Relaxed structures: Ti2NbN3

In Ti2NbN3, every Nb atom was replaced by Zr or Ta. Each began in the structure of Ti2NbN3, and the atoms and the lattice relaxed within its symmetry.

Ti2NbN3 (I4/mmm), relaxed in r2SCAN (VASP):
{"group": "I4/mmm", "cell": {"a": 3.047, "c": 12.887}, "sites": [["N", "2b", 0, 0, 0.5], ["N", "4e", 0, 0, 0.1695], ["Nb", "2a", 0, 0, 0], ["Ti", "4e", 0, 0, 0.3315]]}

Ti2NbN3 (I4/mmm), relaxed in SOGGA (VASP):
{"group": "I4/mmm", "cell": {"a": 3.017, "c": 12.758}, "sites": [["N", "2b", 0, 0, 0.5], ["N", "4e", 0, 0, 0.1695], ["Nb", "2a", 0, 0, 0], ["Ti", "4e", 0, 0, 0.3315]]}

Ti2NbN3 (I4/mmm), relaxed in LDA (Quantum ESPRESSO):
{"group": "I4/mmm", "cell": {"a": 3.004, "c": 12.699}, "sites": [["N", "2b", 0, 0, 0.5], ["N", "4e", 0, 0, 0.1696], ["Nb", "2a", 0, 0, 0], ["Ti", "4e", 0, 0, 0.3312]]}

Ti2ZrN3 (I4/mmm), relaxed in r2SCAN (VASP):
{"group": "I4/mmm", "cell": {"a": 3.101, "c": 13.136}, "sites": [["N", "2b", 0, 0, 0.5], ["N", "4e", 0, 0, 0.1694], ["Ti", "4e", 0, 0, 0.3259], ["Zr", "2a", 0, 0, 0]]}

Ti2ZrN3 (I4/mmm), relaxed in SOGGA (VASP):
{"group": "I4/mmm", "cell": {"a": 3.072, "c": 12.982}, "sites": [["N", "2b", 0, 0, 0.5], ["N", "4e", 0, 0, 0.1702], ["Ti", "4e", 0, 0, 0.3271], ["Zr", "2a", 0, 0, 0]]}

Ti2ZrN3 (I4/mmm), relaxed in LDA (Quantum ESPRESSO):
{"group": "I4/mmm", "cell": {"a": 3.057, "c": 12.916}, "sites": [["N", "2b", 0, 0, 0.5], ["N", "4e", 0, 0, 0.1702], ["Ti", "4e", 0, 0, 0.327], ["Zr", "2a", 0, 0, 0]]}

Ti2TaN3 (I4/mmm), relaxed in PBEsol (VASP):
{"group": "I4/mmm", "cell": {"a": 3.027, "c": 12.79}, "sites": [["N", "2b", 0, 0, 0.5], ["N", "4e", 0, 0, 0.1678], ["Ta", "2a", 0, 0, 0], ["Ti", "4e", 0, 0, 0.3292]]}

Ti2TaN3 (I4/mmm), relaxed in SOGGA (VASP):
{"group": "I4/mmm", "cell": {"a": 3.02, "c": 12.761}, "sites": [["N", "2b", 0, 0, 0.5], ["N", "4e", 0, 0, 0.1679], ["Ta", "2a", 0, 0, 0], ["Ti", "4e", 0, 0, 0.3295]]}

Ti2TaN3 (I4/mmm), relaxed in LDA (Quantum ESPRESSO):
{"group": "I4/mmm", "cell": {"a": 3.004, "c": 12.693}, "sites": [["N", "2b", 0, 0, 0.5], ["N", "4e", 0, 0, 0.1679], ["Ta", "2a", 0, 0, 0], ["Ti", "4e", 0, 0, 0.3293]]}

Ti2ZrN3 (I4/mmm), held on the lattice of Ti2NbN3, relaxed in r2SCAN (VASP):
{"group": "I4/mmm", "cell": {"a": 3.047, "c": 12.885}, "sites": [["N", "2b", 0, 0, 0.5], ["N", "4e", 0, 0, 0.1698], ["Ti", "4e", 0, 0, 0.3271], ["Zr", "2a", 0, 0, 0]]}

Ti2ZrN3 (I4/mmm), held on the lattice of Ti2NbN3, relaxed in PBEsol (VASP):
{"group": "I4/mmm", "cell": {"a": 3.024, "c": 12.788}, "sites": [["N", "2b", 0, 0, 0.5], ["N", "4e", 0, 0, 0.1703], ["Ti", "4e", 0, 0, 0.3279], ["Zr", "2a", 0, 0, 0]]}

Ti2ZrN3 (I4/mmm), held on the lattice of Ti2NbN3, relaxed in SOGGA (VASP):
{"group": "I4/mmm", "cell": {"a": 3.017, "c": 12.761}, "sites": [["N", "2b", 0, 0, 0.5], ["N", "4e", 0, 0, 0.1705], ["Ti", "4e", 0, 0, 0.3282], ["Zr", "2a", 0, 0, 0]]}

Ti2ZrN3 (I4/mmm), held on the lattice of Ti2NbN3, relaxed in LDA (Quantum ESPRESSO):
{"group": "I4/mmm", "cell": {"a": 3.004, "c": 12.698}, "sites": [["N", "2b", 0, 0, 0.5], ["N", "4e", 0, 0, 0.1705], ["Ti", "4e", 0, 0, 0.3281], ["Zr", "2a", 0, 0, 0]]}
